Relaxed structures: CaHfO2F2

A uniaxial stress strained CaHfO2F2 along [11-20]. Positive strain is tensile. The atoms and the rest of the lattice relaxed, so that the only stress is the imposed one.

CaHfO2F2 (R3m), -0.8% uniaxial strain along [11-20], relaxed in LDA (Quantum ESPRESSO):
{"group": "Cm", "cell": {"a": 6.353, "b": 3.628, "c": 6.386, "beta": 109.2}, "sites": [["Ca", "2a", 0.4972, 0.5, 0.9922], ["F", "2a", 0.3659, 0.5, 0.5985], ["F", "2a", 0.3814, 0, 0.1488], ["Hf", "2a", 0.0043, 0.5, 0.5097], ["O", "2a", 0.1119, 0.5, 0.833], ["O", "2a", 0.1393, 0, 0.4177]]}

CaHfO2F2 (R3m), -1.6% uniaxial strain along [11-20], relaxed in LDA (Quantum ESPRESSO):
{"group": "Cm", "cell": {"a": 6.371, "b": 3.599, "c": 6.398, "beta": 109.06}, "sites": [["Ca", "2a", 0.497, 0.5, 0.9919], ["F", "2a", 0.3658, 0.5, 0.5993], ["F", "2a", 0.3801, 0, 0.1493], ["Hf", "2a", 0.0053, 0.5, 0.5098], ["O", "2a", 0.1126, 0.5, 0.8325], ["O", "2a", 0.1391, 0, 0.4172]]}

CaHfO2F2 (R3m), -2.4% uniaxial strain along [11-20], relaxed in LDA (Quantum ESPRESSO):
{"group": "Cm", "cell": {"a": 6.392, "b": 3.57, "c": 6.409, "beta": 108.93}, "sites": [["Ca", "2a", 0.4968, 0.5, 0.9917], ["F", "2a", 0.3656, 0.5, 0.6], ["F", "2a", 0.3787, 0, 0.1499], ["Hf", "2a", 0.0064, 0.5, 0.5098], ["O", "2a", 0.1134, 0.5, 0.8319], ["O", "2a", 0.139, 0, 0.4166]]}

CaHfO2F2 (R3m), -2.4% uniaxial strain along [11-20], other dimensions held, relaxed in LDA (Quantum ESPRESSO):
{"group": "Cm", "cell": {"a": 6.335, "b": 3.57, "c": 6.374, "beta": 109.34}, "sites": [["Ca", "2a", 0.4975, 0.5, 0.9927], ["F", "2a", 0.3662, 0.5, 0.6005], ["F", "2a", 0.3797, 0, 0.1488], ["Hf", "2a", 0.0048, 0.5, 0.5093], ["O", "2a", 0.1136, 0.5, 0.8335], ["O", "2a", 0.1382, 0, 0.4151]]}
